Monoclinic In2Ga2As2SbP from first principles

This crystal was modelled from InGaAsSb (Pmn21; itself made from GaSb by substitution) by replacing 50% of the Sb by P in an ordered pattern.

How was it computed?
We optimised the atoms and lattice with plane-wave PBEsol in VASP, keeping the symmetry. We then ran the hybrid PBEsol0 (PySCF) on the result. For comparison we relaxed it with the machine-learned potential PET-MAD-S 1.6.

Computing times, on virtual CPUs of a shared server
Method | k-points | One run
PBEsol (VASP) | 6×3×4 | not given
r2SCAN (GPAW) | 6×3×4 | 5.4 min on 4 CPUs
PBEsol0 (PySCF) | 3×2×2 | not given
PET-MAD-S 1.6 | n/a | under 1 s on 1 CPU
One run is the wall time to compute the 8-atom cell from scratch, at fixed geometry with those k-points, plus any analysis of its bands, orbitals and charges, which differs between methods.

The formation energy's elemental references include orthorhombic P.

Where are the atoms?
data_In2Ga2As2SbP
_symmetry_space_group_name_H-M 'Pm'
_symmetry_Int_Tables_number 6
_cell_length_a 5.91
_cell_length_b 4.181
_cell_length_c 8.429
_cell_angle_alpha 90
_cell_angle_beta 90.18
_cell_angle_gamma 90
loop_
_atom_site_label
_atom_site_fract_x
_atom_site_fract_y
_atom_site_fract_z
Ga1 0.0022 0 0.6032
Ga2 0.501 0.5 0.3761
As1 0.2346 0.5 0.6043
As2 0.7319 0 0.3828
In1 0.021 0 0.1469
In2 0.4684 0.5 0.8747
P1 0.2693 0.5 0.1451
Sb1 0.7718 0 0.8671

What does the calculation predict?
Property | Method and value
Band gap (eV) | PBEsol gives 0.00, PBEsol0 gives 0.43
Formation energy (eV/atom) | PBEsol gives −0.184, PET-MAD-S 1.6 gives −0.333
Volume per atom (Å³) | PBEsol gives 26.04, PET-MAD-S 1.6 gives 26.24
Bulk modulus (GPa) | PBEsol gives 59, PET-MAD-S 1.6 gives 57

It has no band gap in PBEsol.

What is known of its stability?
At 0 K, PBEsol finds no imaginary vibration at the zone centre. Its PBEsol energy of mixing from InGaAsSb and InGaAsP in the Pmn21 structure is +15 meV/atom.